Crystal record: MoRh2Zn (Pmmm)

This crystal was built from TaRh2Zn (Pmmm) by replacing Ta by Mo.

Structure relaxed by r2SCAN in our DFT code. Relaxed separately: the hybrid HSE06 (our DFT code).

Computing times, on virtual CPUs of a shared AMD EPYC server
Method | k-points | One run
r2SCAN (our DFT code) | 13×11×7 | 46 s on 1 CPU
r2SCAN+SOC (our DFT code) | 13×11×7 | 1.8 min on 1 CPU
r2SCAN-L (VASP) | 13×11×7 | not given
HSE06 (our DFT code) | 12×10×7 | 48 s on 6 CPUs
One run is the wall time to compute the 4-atom cell from scratch, at fixed geometry with those k-points, plus any analysis of its bands, orbitals and charges, which differs between methods.

The plasma energy is the unscreened one, from the bands' slopes on the Fermi surface, which was sampled on a fine grid of its own, and not on the k-mesh. It is not the plasmon's energy, which is shifted by transitions between bands. Among metals that have been measured, Drude fits to optical data mostly come within 10% of such values for simple and noble metals. They are up to about 40% lower for transition metals and their compounds, and lower still for strongly correlated ones. The mean over directions is a root mean square. The product ρλ of resistivity and mean free path follows from the Fermi surface alone, which was sampled on a fine grid of its own, and not on the k-mesh. It assumes one mean free path λ for all electrons, and gives neither ρ nor λ by itself. The smaller it is, the less resistivity a thin film's or wire's surfaces add. As a guide to real films it is rough: among metals that have been measured, fits to resistivity against thickness match it for some, and are larger for most, at times tenfold. The mean over directions is a harmonic one. HSE06 tends to make a metal's bands too wide and its moments too large, so a GGA is often nearer to measurement.

{"space_group": "Pmmm (No. 47)", "abc_angstrom": [2.783, 3.618, 5.584], "angles": [90, 90, 90], "sites": [["Zn", "1c", 0, 0, 0.5], ["Rh", "2t", 0.5, 0.5, 0.2519], ["Mo", "1a", 0, 0, 0]]}

Property | Method and value
Formation energy (eV/atom) | r2SCAN gives −0.264, HSE06 gives −0.319
Volume per atom (Å³) | r2SCAN gives 14.06, HSE06 gives 13.96
Drude plasma energy (mean over directions), in eV | r2SCAN gives 5.94
Resistivity times mean free path, ρλ (mean over directions), in 10⁻¹⁶ Ω m² | r2SCAN gives 8.1

It has no band gap in r2SCAN, and the states at the Fermi level are mainly Mo d and Rh d. It has none in HSE06 either. The machine-learned potential MACE-MPA-0 has no result, as it relaxes the parent to another structure.

At 0 K, PBEsol in our DFT code finds an imaginary vibration in a supercell of 160 atoms, which may only come from too few k-points, though PBEsol in the program VASP finds no imaginary vibration at the zone centre.